Relaxed structures: HfO2

In HfO2, one Hf atom in 8 was replaced by Li, Ni or Gd. All runs used one cell of 24 atoms, in which the atoms and the lattice relaxed.

HfO2 (Pnma), relaxed in PBEsol:
{"group": "Pnma", "cell": {"a": 5.527, "b": 3.294, "c": 6.453}, "sites": [["Hf", "4c", 0.2468, 0.25, 0.1113], ["O", "4c", 0.0236, 0.75, 0.3394], ["O", "4c", 0.1403, 0.75, 0.9254]]}

Li substituting for Hf in HfO2 (Pnma), 1 in 8, spin-polarized, relaxed in PBEsol:
24
Lattice="-5.5374 3.2641 0.0442 5.5374 3.2641 -0.0442 0.0517 -3.2641 -6.4721" pbc="T T T"
O 0.788 -0.786 -5.981
O 0.788 2.419 -5.981
Hf -1.33 -0.826 -5.732
Hf -1.33 2.458 -5.732
O 2.687 0.816 -5.436
O -2.953 0.816 -5.338
O -0.092 0.816 -4.389
O -0.116 4.08 -4.291
Hf 1.48 -0.833 -3.992
Hf 1.48 2.465 -3.992
O 3.603 2.438 -3.736
O -1.935 2.458 -3.692
O -3.44 0.816 -2.773
O 1.977 0.816 -2.806
Li -1.366 0.816 -2.561
Hf -1.392 4.08 -2.472
O 0.329 2.643 -2.156
O -5.209 2.253 -2.111
O 2.8 2.34 -0.971
O -2.738 2.556 -0.927
Hf 1.28 0.816 -0.781
Hf 1.412 4.08 -0.803
O -0.825 0.816 -0.514
O -0.816 4.08 -0.454

Ni substituting for Hf in HfO2 (Pnma), 1 in 8, relaxed in PBEsol:
24
Lattice="-5.606 3.2547 0.0861 5.606 3.2547 -0.0861 0.1015 -3.2547 -6.4041" pbc="T T T"
O 0.83 -0.807 -5.908
O 0.83 2.434 -5.908
Hf -1.29 -0.812 -5.672
Hf -1.29 2.439 -5.672
O 2.81 0.814 -5.274
O -2.929 0.814 -5.222
O -0.103 0.814 -4.356
O -0.214 4.068 -4.305
Hf 1.576 -0.861 -3.953
Hf 1.576 2.488 -3.953
O -1.903 -0.648 -3.5
O -1.903 2.276 -3.5
O 2.155 0.814 -2.83
Ni -0.905 0.814 -2.735
O 1.739 4.068 -2.686
Hf -1.373 4.068 -2.514
O 0.209 -0.615 -2.27
O 0.209 2.243 -2.27
O 2.791 2.361 -0.921
Hf 1.322 0.814 -0.773
O -2.815 2.521 -0.835
Hf 1.533 4.068 -0.665
O -0.902 0.814 -0.565
O -0.739 4.068 -0.564

Gd substituting for Hf in HfO2 (Pnma), 1 in 8, spin-polarized, relaxed in PBEsol:
24
Lattice="-5.5799 3.3293 -0.0068 5.5799 3.3293 0.0068 -0.008 -3.3293 -6.5116" pbc="T T T"
O 0.8 -0.81 -6.019
O 0.8 2.474 -6.019
Hf -1.376 -0.856 -5.793
Hf -1.376 2.521 -5.793
O 2.702 0.832 -5.608
O -2.925 0.832 -5.413
O -0.061 0.832 -4.342
O -0.135 4.162 -4.335
Hf 1.391 -0.84 -3.964
Hf 1.391 2.505 -3.964
O 3.512 2.374 -3.799
O -2.068 2.62 -3.806
O -3.598 0.832 -2.815
O 1.888 0.832 -2.713
Gd -1.386 0.832 -2.528
Hf -1.46 4.162 -2.498
O 0.139 -1.017 -2.197
O 0.139 2.682 -2.197
O 2.926 2.438 -1.036
O -2.654 2.556 -1.043
Hf 1.313 4.162 -0.784
Hf 1.437 0.832 -0.624
O -0.683 0.832 -0.42
O -0.811 4.162 -0.425
